Crystal record: SrPdP6 (C2/m)

The starting structure is a calculated one from the Alexandria database (agm005828891).

Method
VASP relaxed the cell in r2SCAN, with PBE PAW potentials (P, Sr_sv, Pd), a 450 eV cutoff, Gaussian smearing of 0.1 eV. That geometry also served for the hybrid HSE06 (VASP) and RPA@r2SCAN (VASP). A copy was also relaxed with PBEsol (Quantum ESPRESSO).

Computing times, on virtual CPUs of a shared Intel Xeon server
Method | k-points | One run
r2SCAN (VASP) | 8×8×8 | not given
r2SCAN (GPAW) | 8×8×8 | 9.2 min on 8 CPUs
PBEsol (Quantum ESPRESSO) | 8×8×8 | not given
GLLB-SC (GPAW) | 8×8×8 | 6.2 min on 2 CPUs
HSE06 (VASP) | 4×4×4 | not given
sX-LDA (VASP) | 3×3×3 | not given
RPA@r2SCAN (VASP) | n/a | not given
One run is the wall time to compute the 8-atom cell from scratch, at fixed geometry with those k-points, plus any analysis of its bands, orbitals and charges, which differs between methods. Semilocal runs correct the energies, forces and stresses of sX-LDA (VASP) for a coarse k-mesh, and a single run's time leaves them out. The RPA's time for a cell covers about twenty starts of its program, on the primitive cell and several k-meshes, which count as one run.

The formation energy's elemental references include orthorhombic P. The RPA's numerical error is about 5 meV per atom in a crystal with a clear gap and 15 in one without, or at times three times that, so it doesn't resolve smaller differences.

Structure
The crystal is monoclinic, C2/m (No. 12), with a = 8.303 Å, b = 8.049 Å, c = 6.168 Å, β = 122.8°. Its sites are P 4i (0.522, 0, 0.195), 8j (0.244, 0.303, 0.329); Sr 2a (0, 0, 0); Pd 2c (0, 0, 1/2).

Stability
At 0 K, the machine-learned potential PET-OMat-S finds a vibration that is very soft or unstable.

Properties
Property | Method and value
Band gap (eV) | r2SCAN gives 0.27, HSE06 gives 0.53, PBEsol gives 0.17
Formation energy (eV/atom) | r2SCAN gives −0.468, PBEsol gives −0.412, RPA@r2SCAN gives −0.437
Volume per atom (Å³) | r2SCAN gives 21.66, PBEsol gives 20.50